Crystal record: Sc5RhGa4 (P4/mmm)

The starting structure is a calculated one from the Alexandria database (agm003644575).

How was it computed?
Structure relaxed by r2SCAN in our DFT code. Also run on that structure: the hybrid HSE06 (our DFT code). Relaxed separately: PBEsol (our DFT code).

Computing times, on virtual CPUs of a shared AMD EPYC server
Method | k-points | One run
r2SCAN (our DFT code) | 10×10×2 | 54 s on 1 CPU
r2SCAN (VASP) | 10×10×2 | not given
PBEsol (our DFT code) | 10×10×2 | 36 s on 1 CPU
r2SCAN (our DFT code, second run) | 10×10×2 | 33 s on 1 CPU
HSE06 (our DFT code) | 10×10×2 | 43 s on 6 CPUs
HSE12 (our DFT code) | 10×10×2 | 50 s on 6 CPUs
One run is the wall time to compute the 10-atom cell from scratch, at fixed geometry with those k-points, plus any analysis of its bands, orbitals and charges, which differs between methods.

HSE06 tends to make a metal's bands too wide and its moments too large, so a GGA is often nearer to measurement. The density of states is a broadened average over interpolated bands, and can be 20% or more from the value at the Fermi level itself.

Where are the atoms?
{"space_group": "P4/mmm (No. 123)", "abc_angstrom": [3.327, 3.327, 16.486], "angles": [90, 90, 90], "sites": [["Sc", "1a", 0, 0, 0], ["Sc", "2g", 0, 0, 0.2045], ["Sc", "2g", 0, 0, 0.4075], ["Ga", "2h", 0.5, 0.5, 0.1024], ["Ga", "2h", 0.5, 0.5, 0.3072], ["Rh", "1d", 0.5, 0.5, 0.5]]}

What does the calculation predict?
Property | r2SCAN | HSE06 | PBEsol
Formation energy (eV/atom) | −0.747 | n/a | −0.718
Volume per atom (Å³) | 18.24 | n/a | 17.76
Bulk modulus (GPa) | n/a | n/a | 94
Density of states at E_F (states/eV per atom) | 0.41 | 0.33 | 0.45
Highest phonon at Γ (cm⁻¹) | n/a | n/a | 282

It has no band gap in r2SCAN, and the states at the Fermi level are mainly Sc d. It has none in HSE06 or HSE12 either. With 13×13×3 k-points in place of 10×10×2, r2SCAN gives a density of states at E_F of 0.46 states/eV per atom.

What is known of its stability?
At 0 K, PBEsol finds no imaginary vibration at the zone centre, though the machine-learned potential PET-OMat-S finds almost no stiffness against one strain.